Ti3MoN2 (Imm2)

The starting structure is that of Ti2N (I4_1/amd), with 1/4 of the Ti replaced by Mo in one ordered arrangement.

Method
We optimised the atoms and lattice with plane-wave PBE in Quantum ESPRESSO, keeping the symmetry. For comparison we relaxed it with the machine-learned potential PET-OMat-S.

Computing times, on virtual CPUs of a shared server
Method | k-points | One run
PBE (Quantum ESPRESSO) | 11×11×11 | 5.1 min on 8 CPUs
PET-OMat-S | n/a | under 1 s on 1 CPU
One run is the wall time to compute the 6-atom cell from scratch, at fixed geometry with those k-points, plus any analysis of its bands, orbitals and charges, which differs between methods.

The density of states is a broadened average over interpolated bands, and can be 20% or more from the value at the Fermi level itself.

Structure
The crystal is orthorhombic, Imm2 (No. 44), with a = 4.168 Å, b = 4.192 Å, c = 8.632 Å. Its sites are N 2b (1/2, 0, 0.253), 2a (0, 0, 0.995); Ti 2b (1/2, 0, 0.015), 2a (0, 0, 0.765), 2b (1/2, 0, 0.489); Mo 2a (0, 0, 0.234).

Stability
At 0 K, PET-OMat-S finds no imaginary vibration in a supercell of 48 atoms.

Properties
Method | Formation energy (eV/atom) | Volume per atom (Å³) | Bulk modulus (GPa) | Density of states at E_F (states/eV per atom)
PBE | −1.082 | 12.57 | n/a | 0.70
PET-OMat-S | −1.102 | 12.50 | 180 | n/a

It has no band gap in PBE, and the states at the Fermi level are mainly Ti d and Mo d.